Orthorhombic VMnB2 from first principles

The starting structure is that of CrB (Cmcm), with Cr replaced by equal parts of V and Mn in one ordered arrangement.

We optimised the atoms and lattice with plane-wave PBEsol, keeping the symmetry. For comparison we relaxed it with the machine-learned potential MACE-MPA-0 and r2SCAN.

Computing times, on virtual CPUs of a shared Intel Xeon (Granite Rapids) server
Method | k-points | One run
PBEsol | 14×14×14 | 34 s on 12 CPUs
r2SCAN | 14×14×14 | 27 s on 16 CPUs
MACE-MPA-0 | n/a | under 1 s on 1 CPU
One run is the wall time to compute the 4-atom cell from scratch, at fixed geometry with those k-points, plus any analysis of its bands, orbitals and charges, which differs between methods.

The density of states is a broadened average over interpolated bands, and can be 20% or more from the value at the Fermi level itself. The formation energy's elemental references include antiferromagnetic fcc Mn. The Fermi velocity is from interpolated bands, which at times puts it 10 to 20% too low. Bulk VMnB2 was computed with parallel spins. At its relaxed geometry under PBEsol, the lower of two antiparallel starts ends about 35 meV per magnetic atom higher, and no other order was tried.

Property | PBEsol | MACE-MPA-0 | r2SCAN
Formation energy (eV/atom) | −0.688 | −0.656 | n/a
Spin moment per atom (μB) | 0.33 | n/a | 0.53
Volume per atom (Å³) | 8.43 | 8.57 | n/a
Bulk modulus (GPa) | 278 | 232 | n/a
Density of states at E_F (states/eV per atom) | 0.69 | n/a | 0.35
Shear modulus (GPa) | 200 | 173 | n/a
Debye temperature from elasticity (K) | 912 | 850 | n/a
Highest phonon at Γ (cm⁻¹) | 814 | 704 | n/a
Mean Fermi velocity (10⁵ m/s) | 2.7 | n/a | 3.2

It has no band gap in PBEsol, and the states at the Fermi level are mainly Mn d and V d.

At 0 K, PBEsol finds no imaginary vibration at the zone centre.

The crystal is orthorhombic (Amm2). Its primitive cell in extended XYZ format, in Å:
4
Lattice="2.9218 0 0 0 1.4932 3.8646 0 -1.4932 3.8646" pbc="T T T"
B 1.461 0 3.373
B 0 0 4.376
V 0 0 6.598
Mn 1.461 0 1.111